Relaxed structures: Fe2PtNiN

In Fe2PtNiN, one Ni atom in 6 was replaced by Co, Pd or Cd. All runs used one cell of 30 atoms, in which the atoms and the lattice relaxed.

Fe2PtNiN (P4/mmm), spin-polarized, relaxed in r2SCAN:
{"group": "P4/mmm", "cell": {"a": 3.856, "c": 3.785}, "sites": [["Fe", "2e", 0, 0.5, 0.5], ["N", "1b", 0, 0, 0.5], ["Ni", "1a", 0, 0, 0], ["Pt", "1c", 0.5, 0.5, 0]]}

Co substituting for Ni in Fe2PtNiN (P4/mmm), 1 in 6, spin-polarized, relaxed in r2SCAN:
{"group": "C2/m", "cell": {"a": 10.802, "b": 7.714, "c": 8.491, "beta": 107.41}, "sites": [["Co", "2a", 0, 0, 0], ["Fe", "4f", 0.25, 0.25, 0.5], ["Fe", "4i", 0.0835, 0, 0.3325], ["Fe", "4i", 0.0838, 0.5, 0.3328], ["Fe", "4i", 0.2495, 0, 0.0001], ["Fe", "8j", 0.0833, 0.2498, 0.8345], ["N", "4i", 0.0835, 0.5, 0.8335], ["N", "4i", 0.0839, 0, 0.8317], ["N", "4i", 0.2496, 0, 0.4999], ["Ni", "2b", 0, 0.5, 0], ["Ni", "4i", 0.1661, 0, 0.6655], ["Ni", "4i", 0.1673, 0.5, 0.6675], ["Pt", "4h", 0, 0.2518, 0.5], ["Pt", "8j", 0.1666, 0.2501, 0.1667]]}

Co substituting for Ni in Fe2PtNiN (P4/mmm), 1 in 6, spin-polarized, relaxed in PBEsol:
{"group": "C2/m", "cell": {"a": 10.706, "b": 7.582, "c": 8.455, "beta": 108.27}, "sites": [["Co", "2a", 0, 0, 0], ["Fe", "4f", 0.25, 0.25, 0.5], ["Fe", "4i", 0.0836, 0, 0.3325], ["Fe", "4i", 0.0839, 0.5, 0.3327], ["Fe", "4i", 0.2495, 0, 0.0003], ["Fe", "8j", 0.0832, 0.2498, 0.8344], ["N", "4i", 0.083, 0, 0.8338], ["N", "4i", 0.0834, 0.5, 0.8331], ["N", "4i", 0.2495, 0, 0.5004], ["Ni", "2b", 0, 0.5, 0], ["Ni", "4i", 0.1665, 0, 0.6671], ["Ni", "4i", 0.167, 0.5, 0.6666], ["Pt", "4h", 0, 0.2507, 0.5], ["Pt", "8j", 0.1664, 0.2494, 0.1663]]}

Pd substituting for Ni in Fe2PtNiN (P4/mmm), 1 in 6, spin-polarized, relaxed in r2SCAN:
{"group": "C2/m", "cell": {"a": 10.892, "b": 7.711, "c": 8.61, "beta": 108.33}, "sites": [["Fe", "4f", 0.25, 0.25, 0.5], ["Fe", "4i", 0.0821, 0, 0.3362], ["Fe", "4i", 0.0824, 0.5, 0.3346], ["Fe", "4i", 0.2479, 0.5, 0.0039], ["Fe", "8j", 0.0851, 0.2505, 0.8295], ["N", "4i", 0.0833, 0.5, 0.8343], ["N", "4i", 0.0893, 0, 0.8212], ["N", "4i", 0.248, 0.5, 0.5043], ["Ni", "2b", 0, 0.5, 0], ["Ni", "4i", 0.167, 0.5, 0.6691], ["Ni", "4i", 0.1693, 0, 0.6598], ["Pd", "2a", 0, 0, 0], ["Pt", "4h", 0, 0.2508, 0.5], ["Pt", "8j", 0.1683, 0.2541, 0.17]]}

Pd substituting for Ni in Fe2PtNiN (P4/mmm), 1 in 6, spin-polarized, relaxed in PBEsol:
{"group": "C2/m", "cell": {"a": 10.79, "b": 7.582, "c": 8.571, "beta": 109.11}, "sites": [["Fe", "4f", 0.25, 0.25, 0.5], ["Fe", "4i", 0.082, 0, 0.3364], ["Fe", "4i", 0.0827, 0.5, 0.3345], ["Fe", "4i", 0.2479, 0.5, 0.0029], ["Fe", "8j", 0.085, 0.2507, 0.83], ["N", "4i", 0.0829, 0.5, 0.8341], ["N", "4i", 0.0892, 0, 0.822], ["N", "4i", 0.2481, 0.5, 0.5043], ["Ni", "2b", 0, 0.5, 0], ["Ni", "4i", 0.1669, 0.5, 0.669], ["Ni", "4i", 0.1686, 0, 0.6596], ["Pd", "2a", 0, 0, 0], ["Pt", "4h", 0, 0.251, 0.5], ["Pt", "8j", 0.1685, 0.2541, 0.1699]]}

Cd substituting for Ni in Fe2PtNiN (P4/mmm), 1 in 6, spin-polarized, relaxed in r2SCAN:
{"group": "C2/m", "cell": {"a": 10.955, "b": 7.698, "c": 8.736, "beta": 109.32}, "sites": [["Cd", "2a", 0, 0, 0], ["Fe", "4f", 0.25, 0.25, 0.5], ["Fe", "4i", 0.0803, 0, 0.3393], ["Fe", "4i", 0.0811, 0.5, 0.3354], ["Fe", "4i", 0.2452, 0.5, 0.01], ["Fe", "8j", 0.088, 0.2513, 0.8258], ["N", "4i", 0.0846, 0.5, 0.8359], ["N", "4i", 0.0961, 0, 0.8083], ["N", "4i", 0.2471, 0.5, 0.5075], ["Ni", "2b", 0, 0.5, 0], ["Ni", "4i", 0.1698, 0.5, 0.673], ["Ni", "4i", 0.1706, 0, 0.652], ["Pt", "4h", 0, 0.2537, 0.5], ["Pt", "8j", 0.1661, 0.2541, 0.1705]]}

Cd substituting for Ni in Fe2PtNiN (P4/mmm), 1 in 6, spin-polarized, relaxed in PBEsol:
{"group": "C2/m", "cell": {"a": 10.855, "b": 7.552, "c": 8.704, "beta": 110.25}, "sites": [["Cd", "2a", 0, 0, 0], ["Fe", "4f", 0.25, 0.25, 0.5], ["Fe", "4i", 0.0798, 0, 0.3385], ["Fe", "4i", 0.0818, 0.5, 0.3348], ["Fe", "4i", 0.245, 0.5, 0.0082], ["Fe", "8j", 0.0888, 0.2513, 0.8275], ["N", "4i", 0.0838, 0.5, 0.835], ["N", "4i", 0.0966, 0, 0.8089], ["N", "4i", 0.247, 0.5, 0.5085], ["Ni", "2b", 0, 0.5, 0], ["Ni", "4i", 0.1679, 0.5, 0.6718], ["Ni", "4i", 0.1698, 0, 0.6516], ["Pt", "4h", 0, 0.2532, 0.5], ["Pt", "8j", 0.1667, 0.2544, 0.1715]]}
